Relaxed structures: Ga2AlB2As5

Biaxial strain was applied to Ga2AlB2As5 in the (010) plane. Positive strain is tensile. Indices refer to the conventional cell of the ordered crystal (Cm). The atoms and the rest of the lattice relaxed, so that the only stress is the imposed one.

Ga2AlB2As5 (Cm), relaxed in r2SCAN (VASP):
{"group": "Cm", "cell": {"a": 19.754, "b": 3.74, "c": 5.299, "beta": 105.45}, "sites": [["Al", "2a", 0.2891, 0.5, 0.7882], ["As", "2a", 0.013, 0.5, 0.7312], ["As", "2a", 0.1117, 0, 0.4012], ["As", "2a", 0.188, 0.5, 0.9772], ["As", "2a", 0.2865, 0, 0.5033], ["As", "2a", 0.4003, 0.5, 0.1159], ["B", "2a", 0.1073, 0.5, 0.6214], ["B", "2a", 0.192, 0, 0.2055], ["Ga", "2a", 0.0119, 0, 0.0122], ["Ga", "2a", 0.4001, 0, 0.3938]]}

Ga2AlB2As5 (Cm), relaxed in PBEsol (GPAW):
{"group": "Cm", "cell": {"a": 19.789, "b": 3.729, "c": 5.298, "beta": 105.43}, "sites": [["Al", "2a", 0.288, 0.5, 0.7884], ["As", "2a", 0.014, 0.5, 0.729], ["As", "2a", 0.1128, 0, 0.4055], ["As", "2a", 0.1871, 0.5, 0.9794], ["As", "2a", 0.2855, 0, 0.5003], ["As", "2a", 0.4001, 0.5, 0.112], ["B", "2a", 0.1081, 0.5, 0.6215], ["B", "2a", 0.1915, 0, 0.2043], ["Ga", "2a", 0.0129, 0, 0.0143], ["Ga", "2a", 0.4, 0, 0.3952]]}

Ga2AlB2As5 (Cm), -1% biaxial strain in the (010) plane, relaxed in r2SCAN (VASP):
{"group": "Cm", "cell": {"a": 19.557, "b": 3.757, "c": 5.246, "beta": 105.46}, "sites": [["Al", "2a", 0.289, 0.5, 0.7874], ["As", "2a", 0.013, 0.5, 0.7319], ["As", "2a", 0.1117, 0, 0.4018], ["As", "2a", 0.188, 0.5, 0.9778], ["As", "2a", 0.2866, 0, 0.5042], ["As", "2a", 0.4003, 0.5, 0.1169], ["B", "2a", 0.1073, 0.5, 0.6206], ["B", "2a", 0.192, 0, 0.2047], ["Ga", "2a", 0.0119, 0, 0.0112], ["Ga", "2a", 0.4001, 0, 0.3935]]}

Ga2AlB2As5 (Cm), -1% biaxial strain in the (010) plane, relaxed in PBEsol (GPAW):
{"group": "Cm", "cell": {"a": 19.591, "b": 3.749, "c": 5.245, "beta": 105.43}, "sites": [["Al", "2a", 0.2879, 0.5, 0.7874], ["As", "2a", 0.0139, 0.5, 0.7297], ["As", "2a", 0.1128, 0, 0.4065], ["As", "2a", 0.1871, 0.5, 0.9804], ["As", "2a", 0.2856, 0, 0.5013], ["As", "2a", 0.4001, 0.5, 0.1129], ["B", "2a", 0.1082, 0.5, 0.6207], ["B", "2a", 0.1914, 0, 0.2034], ["Ga", "2a", 0.013, 0, 0.0133], ["Ga", "2a", 0.3999, 0, 0.3945]]}

Ga2AlB2As5 (Cm), -0.5% biaxial strain in the (010) plane, relaxed in r2SCAN (VASP):
{"group": "Cm", "cell": {"a": 19.656, "b": 3.748, "c": 5.273, "beta": 105.46}, "sites": [["Al", "2a", 0.2891, 0.5, 0.7878], ["As", "2a", 0.013, 0.5, 0.7315], ["As", "2a", 0.1117, 0, 0.4015], ["As", "2a", 0.188, 0.5, 0.9775], ["As", "2a", 0.2865, 0, 0.5037], ["As", "2a", 0.4003, 0.5, 0.1164], ["B", "2a", 0.1073, 0.5, 0.621], ["B", "2a", 0.192, 0, 0.2051], ["Ga", "2a", 0.0119, 0, 0.0118], ["Ga", "2a", 0.4001, 0, 0.3937]]}

Ga2AlB2As5 (Cm), -0.5% biaxial strain in the (010) plane, relaxed in PBEsol (GPAW):
{"group": "Cm", "cell": {"a": 19.69, "b": 3.739, "c": 5.271, "beta": 105.43}, "sites": [["Al", "2a", 0.288, 0.5, 0.7879], ["As", "2a", 0.014, 0.5, 0.7293], ["As", "2a", 0.1128, 0, 0.406], ["As", "2a", 0.1871, 0.5, 0.9799], ["As", "2a", 0.2855, 0, 0.5008], ["As", "2a", 0.4001, 0.5, 0.1124], ["B", "2a", 0.1081, 0.5, 0.6211], ["B", "2a", 0.1914, 0, 0.2039], ["Ga", "2a", 0.013, 0, 0.0138], ["Ga", "2a", 0.4, 0, 0.3949]]}

Ga2AlB2As5 (Cm), +0.5% biaxial strain in the (010) plane, relaxed in r2SCAN (VASP):
{"group": "Cm", "cell": {"a": 19.854, "b": 3.732, "c": 5.326, "beta": 105.46}, "sites": [["Al", "2a", 0.2891, 0.5, 0.7886], ["As", "2a", 0.0131, 0.5, 0.7309], ["As", "2a", 0.1117, 0, 0.401], ["As", "2a", 0.188, 0.5, 0.9769], ["As", "2a", 0.2864, 0, 0.5029], ["As", "2a", 0.4003, 0.5, 0.1154], ["B", "2a", 0.1073, 0.5, 0.6218], ["B", "2a", 0.192, 0, 0.2059], ["Ga", "2a", 0.0119, 0, 0.0126], ["Ga", "2a", 0.4001, 0, 0.394]]}

Ga2AlB2As5 (Cm), +0.5% biaxial strain in the (010) plane, relaxed in PBEsol (GPAW):
{"group": "Cm", "cell": {"a": 19.888, "b": 3.721, "c": 5.324, "beta": 105.43}, "sites": [["Al", "2a", 0.288, 0.5, 0.7888], ["As", "2a", 0.0141, 0.5, 0.7287], ["As", "2a", 0.1128, 0, 0.4051], ["As", "2a", 0.1871, 0.5, 0.979], ["As", "2a", 0.2854, 0, 0.4998], ["As", "2a", 0.4001, 0.5, 0.1117], ["B", "2a", 0.1081, 0.5, 0.6219], ["B", "2a", 0.1915, 0, 0.2047], ["Ga", "2a", 0.0129, 0, 0.0147], ["Ga", "2a", 0.4, 0, 0.3955]]}

Ga2AlB2As5 (Cm), +1% biaxial strain in the (010) plane, relaxed in r2SCAN (VASP):
{"group": "Cm", "cell": {"a": 19.952, "b": 3.725, "c": 5.352, "beta": 105.46}, "sites": [["Al", "2a", 0.2891, 0.5, 0.789], ["As", "2a", 0.0131, 0.5, 0.7307], ["As", "2a", 0.1117, 0, 0.4008], ["As", "2a", 0.188, 0.5, 0.9767], ["As", "2a", 0.2864, 0, 0.5025], ["As", "2a", 0.4003, 0.5, 0.115], ["B", "2a", 0.1073, 0.5, 0.6222], ["B", "2a", 0.192, 0, 0.2063], ["Ga", "2a", 0.0119, 0, 0.0129], ["Ga", "2a", 0.4001, 0, 0.3941]]}

Ga2AlB2As5 (Cm), +1% biaxial strain in the (010) plane, relaxed in PBEsol (GPAW):
{"group": "Cm", "cell": {"a": 19.987, "b": 3.712, "c": 5.351, "beta": 105.43}, "sites": [["Al", "2a", 0.2881, 0.5, 0.7891], ["As", "2a", 0.0141, 0.5, 0.7285], ["As", "2a", 0.1128, 0, 0.4048], ["As", "2a", 0.1871, 0.5, 0.9787], ["As", "2a", 0.2854, 0, 0.4994], ["As", "2a", 0.4001, 0.5, 0.1113], ["B", "2a", 0.1081, 0.5, 0.6224], ["B", "2a", 0.1915, 0, 0.2051], ["Ga", "2a", 0.0129, 0, 0.0151], ["Ga", "2a", 0.4, 0, 0.3957]]}

Ga2AlB2As5 (Cm), +1% biaxial strain in the (010) plane, other dimensions held, relaxed in r2SCAN (VASP):
{"group": "Cm", "cell": {"a": 19.952, "b": 3.74, "c": 5.352, "beta": 105.46}, "sites": [["Al", "2a", 0.2891, 0.5, 0.7885], ["As", "2a", 0.0131, 0.5, 0.731], ["As", "2a", 0.1117, 0, 0.4007], ["As", "2a", 0.188, 0.5, 0.9767], ["As", "2a", 0.2864, 0, 0.5029], ["As", "2a", 0.4003, 0.5, 0.1154], ["B", "2a", 0.1073, 0.5, 0.6223], ["B", "2a", 0.1921, 0, 0.2064], ["Ga", "2a", 0.0119, 0, 0.0124], ["Ga", "2a", 0.4001, 0, 0.3936]]}

Ga2AlB2As5 (Cm), +1% biaxial strain in the (010) plane, other dimensions held, relaxed in PBEsol (GPAW):
{"group": "Cm", "cell": {"a": 19.987, "b": 3.729, "c": 5.351, "beta": 105.43}, "sites": [["Al", "2a", 0.2881, 0.5, 0.7886], ["As", "2a", 0.0141, 0.5, 0.7288], ["As", "2a", 0.1127, 0, 0.4048], ["As", "2a", 0.1872, 0.5, 0.9788], ["As", "2a", 0.2854, 0, 0.4998], ["As", "2a", 0.4001, 0.5, 0.1118], ["B", "2a", 0.108, 0.5, 0.6224], ["B", "2a", 0.1915, 0, 0.2053], ["Ga", "2a", 0.0128, 0, 0.0145], ["Ga", "2a", 0.4, 0, 0.3951]]}
